Relaxed structures: Ta3Zn2N

In Ta3Zn2N, one Ta atom in 12 was replaced by Zr, Nb or Hf. All runs used one cell of 24 atoms, in which the atoms and the lattice relaxed.

Ta3Zn2N (P4132), relaxed in r2SCAN+SOC:
{"group": "P4_132", "cell": {"a": 6.949}, "sites": [["N", "4a", 0.125, 0.625, 0.875], ["Ta", "12d", 0.0423, 0.875, 0.7077], ["Zn", "8c", 0.0717, 0.0717, 0.0717]]}

Zr substituting for Ta in Ta3Zn2N (P4132), 1 in 12, relaxed in r2SCAN:
24
Lattice="6.9762 0.0181 -0.0181 0.0181 6.9815 -0.0136 -0.0181 -0.0136 6.9815" pbc="T T T"
Ta 6.122 4.957 0.27
Zn 0.512 0.493 0.474
Ta 1.478 3.212 0.849
N 4.374 6.113 0.845
Zn 5.736 2.261 1.211
Ta 3.23 0.899 1.416
Ta 3.804 4.377 2.021
Zn 1.241 5.712 2.224
N 2.646 2.648 2.595
Ta 5.499 6.671 2.612
Zn 6.47 4.013 2.969
Zr 0.868 1.435 3.179
Ta 4.356 2.046 3.772
Zn 2.993 6.466 3.974
N 6.065 0.869 4.374
Ta 2.037 3.806 4.351
Zn 4.724 4.734 4.722
Ta 0.275 6.086 4.942
Ta 6.674 2.625 5.532
Zn 2.241 1.243 5.74
Ta 4.907 0.294 6.103
N 0.868 4.35 6.094
Zn 3.987 2.996 6.46
Ta 2.607 5.526 6.67

Zr substituting for Ta in Ta3Zn2N (P4132), 1 in 12, relaxed in PBEsol:
24
Lattice="6.9361 0.0171 -0.0171 0.0171 6.9438 -0.0146 -0.0171 -0.0146 6.9438" pbc="T T T"
Ta 6.086 4.929 0.269
Zn 0.505 0.486 0.468
Ta 1.469 3.191 0.84
N 4.348 6.08 0.84
Zn 5.699 2.244 1.214
Ta 3.204 0.891 1.413
Ta 3.779 4.357 2.009
Zn 1.238 5.677 2.206
N 2.63 2.636 2.577
Ta 5.475 6.639 2.595
Zn 6.435 3.982 2.959
Zr 0.863 1.427 3.163
Ta 4.331 2.034 3.752
Zn 2.98 6.439 3.948
Ta 2.03 3.782 4.328
N 6.032 0.859 4.354
Zn 4.701 4.714 4.699
Ta 0.273 6.048 4.912
Ta 6.632 2.61 5.5
Zn 2.227 1.241 5.701
Ta 4.883 0.291 6.076
N 0.863 4.324 6.06
Zn 3.961 2.981 6.432
Ta 2.593 5.495 6.632

Zr substituting for Ta in Ta3Zn2N (P4132), 1 in 12, relaxed in r2SCAN+SOC:
24
Lattice="6.9731 0.0184 -0.0184 0.0184 6.9797 -0.0159 -0.0184 -0.0159 6.9797" pbc="T T T"
Ta 6.119 4.955 0.27
Zn 0.512 0.493 0.474
Ta 1.478 3.211 0.844
N 4.372 6.112 0.843
Zn 5.735 2.26 1.212
Ta 3.225 0.899 1.414
Ta 3.801 4.378 2.018
Zn 1.24 5.709 2.221
N 2.645 2.649 2.591
Ta 5.5 6.668 2.609
Zn 6.465 4.009 2.967
Zr 0.867 1.433 3.178
Ta 4.354 2.045 3.771
Zn 2.991 6.465 3.97
Ta 2.04 3.804 4.349
N 6.062 0.865 4.375
Zn 4.722 4.732 4.719
Ta 0.275 6.079 4.939
Ta 6.667 2.623 5.53
Zn 2.242 1.241 5.735
Ta 4.906 0.292 6.104
N 0.867 4.346 6.09
Zn 3.986 2.993 6.458
Ta 2.606 5.524 6.665

Nb substituting for Ta in Ta3Zn2N (P4132), 1 in 12, relaxed in r2SCAN:
24
Lattice="6.9531 0.0035 -0.0035 0.0035 6.9539 -0.0026 -0.0035 -0.0026 6.9539" pbc="T T T"
Ta 6.088 4.923 0.289
Zn 0.499 0.498 0.496
Ta 1.448 3.184 0.867
N 4.348 6.086 0.865
Zn 5.715 2.241 1.233
Ta 3.181 0.871 1.446
Ta 3.776 4.354 2.028
Zn 1.241 5.712 2.233
N 2.62 2.616 2.597
Ta 5.513 6.665 2.603
Zn 6.452 3.982 2.974
Nb 0.868 1.445 3.183
Ta 4.345 2.034 3.769
Zn 2.978 6.452 3.973
Ta 2.032 3.769 4.339
N 6.07 0.862 4.351
Zn 4.713 4.716 4.712
Ta 0.292 6.083 4.92
Ta 6.658 2.604 5.504
Zn 2.238 1.239 5.717
Ta 4.914 0.293 6.089
N 0.868 4.342 6.08
Zn 3.976 2.978 6.451
Ta 2.605 5.508 6.655

Nb substituting for Ta in Ta3Zn2N (P4132), 1 in 12, relaxed in PBEsol:
24
Lattice="6.9172 0.0031 -0.0031 0.0031 6.9181 -0.002 -0.0031 -0.002 6.9181" pbc="T T T"
Ta 6.056 4.899 0.287
Zn 0.492 0.491 0.491
Ta 1.44 3.168 0.864
N 4.326 6.055 0.861
Zn 5.681 2.225 1.232
Ta 3.165 0.866 1.44
Ta 3.754 4.33 2.018
Zn 1.239 5.68 2.218
N 2.603 2.601 2.586
Ta 5.483 6.632 2.59
Zn 6.424 3.957 2.963
Nb 0.864 1.438 3.168
Ta 4.322 2.023 3.749
Zn 2.967 6.424 3.949
N 6.041 0.86 4.327
Ta 2.02 3.749 4.318
Zn 4.694 4.697 4.693
Ta 0.29 6.052 4.895
Ta 6.625 2.591 5.475
Zn 2.221 1.237 5.683
N 0.864 4.32 6.049
Ta 4.891 0.291 6.057
Zn 3.951 2.967 6.423
Ta 2.592 5.479 6.623

Nb substituting for Ta in Ta3Zn2N (P4132), 1 in 12, relaxed in r2SCAN+SOC:
24
Lattice="6.9515 0.0037 -0.0037 0.0037 6.9515 -0.0026 -0.0037 -0.0026 6.9515" pbc="T T T"
Ta 6.088 4.922 0.288
Zn 0.498 0.497 0.496
Ta 1.448 3.183 0.868
N 4.348 6.084 0.864
Zn 5.713 2.24 1.233
Ta 3.18 0.87 1.445
Ta 3.775 4.352 2.027
Zn 1.242 5.71 2.232
N 2.62 2.615 2.596
Ta 5.511 6.662 2.602
Zn 6.451 3.981 2.973
Nb 0.868 1.444 3.182
Ta 4.344 2.034 3.768
Zn 2.978 6.45 3.971
N 6.068 0.862 4.349
Ta 2.031 3.768 4.338
Zn 4.713 4.715 4.711
Ta 0.292 6.082 4.918
Ta 6.656 2.604 5.502
Zn 2.236 1.239 5.714
Ta 4.912 0.293 6.086
N 0.868 4.34 6.078
Zn 3.974 2.977 6.449
Ta 2.604 5.506 6.653

Hf substituting for Ta in Ta3Zn2N (P4132), 1 in 12, relaxed in r2SCAN:
24
Lattice="6.9703 0.0131 -0.0131 0.0131 6.9731 -0.0113 -0.0131 -0.0113 6.9731" pbc="T T T"
Ta 6.111 4.949 0.276
Zn 0.511 0.496 0.483
Ta 1.469 3.205 0.85
N 4.366 6.106 0.851
Zn 5.732 2.253 1.218
Ta 3.227 0.898 1.417
Ta 3.795 4.36 2.023
Zn 1.238 5.713 2.227
N 2.626 2.631 2.606
Ta 5.493 6.66 2.616
Zn 6.468 4 2.968
Hf 0.868 1.435 3.178
Ta 4.353 2.042 3.772
Zn 2.987 6.461 3.971
Ta 2.035 3.799 4.35
N 6.08 0.876 4.361
Zn 4.722 4.727 4.72
Ta 0.28 6.08 4.936
Ta 6.671 2.62 5.529
Zn 2.238 1.239 5.729
Ta 4.912 0.293 6.09
N 0.868 4.348 6.091
Zn 3.984 2.99 6.456
Ta 2.609 5.52 6.667

Hf substituting for Ta in Ta3Zn2N (P4132), 1 in 12, relaxed in PBEsol:
24
Lattice="6.9325 0.0133 -0.0133 0.0133 6.9368 -0.0115 -0.0133 -0.0115 6.9368" pbc="T T T"
Ta 6.079 4.921 0.275
Zn 0.504 0.489 0.475
Ta 1.463 3.185 0.844
N 4.343 6.072 0.844
Zn 5.695 2.237 1.219
Ta 3.202 0.887 1.413
Ta 3.772 4.346 2.013
Zn 1.235 5.678 2.211
N 2.615 2.621 2.587
Ta 5.47 6.629 2.596
Zn 6.434 3.973 2.959
Hf 0.863 1.428 3.162
Ta 4.329 2.03 3.751
Zn 2.977 6.435 3.946
N 6.044 0.867 4.342
Ta 2.027 3.777 4.328
Zn 4.7 4.709 4.698
Ta 0.277 6.047 4.907
Ta 6.632 2.608 5.498
Zn 2.225 1.238 5.693
Ta 4.887 0.293 6.067
N 0.863 4.325 6.059
Zn 3.959 2.978 6.429
Ta 2.594 5.491 6.63

Hf substituting for Ta in Ta3Zn2N (P4132), 1 in 12, relaxed in r2SCAN+SOC:
24
Lattice="6.9664 0.013 -0.013 0.013 6.9709 -0.0128 -0.013 -0.0128 6.9709" pbc="T T T"
Ta 6.106 4.945 0.277
Zn 0.512 0.495 0.482
Ta 1.468 3.203 0.847
N 4.364 6.104 0.85
Zn 5.729 2.251 1.219
Ta 3.221 0.895 1.415
Ta 3.792 4.362 2.022
Zn 1.237 5.711 2.225
N 2.625 2.631 2.603
Ta 5.494 6.657 2.612
Zn 6.463 3.996 2.967
Hf 0.868 1.433 3.176
Ta 4.351 2.041 3.77
Zn 2.985 6.46 3.968
Ta 2.037 3.797 4.347
N 6.076 0.873 4.36
Zn 4.72 4.725 4.717
Ta 0.28 6.075 4.933
Ta 6.664 2.618 5.527
Zn 2.238 1.238 5.725
Ta 4.91 0.293 6.092
N 0.868 4.345 6.088
Zn 3.982 2.987 6.455
Ta 2.608 5.518 6.662
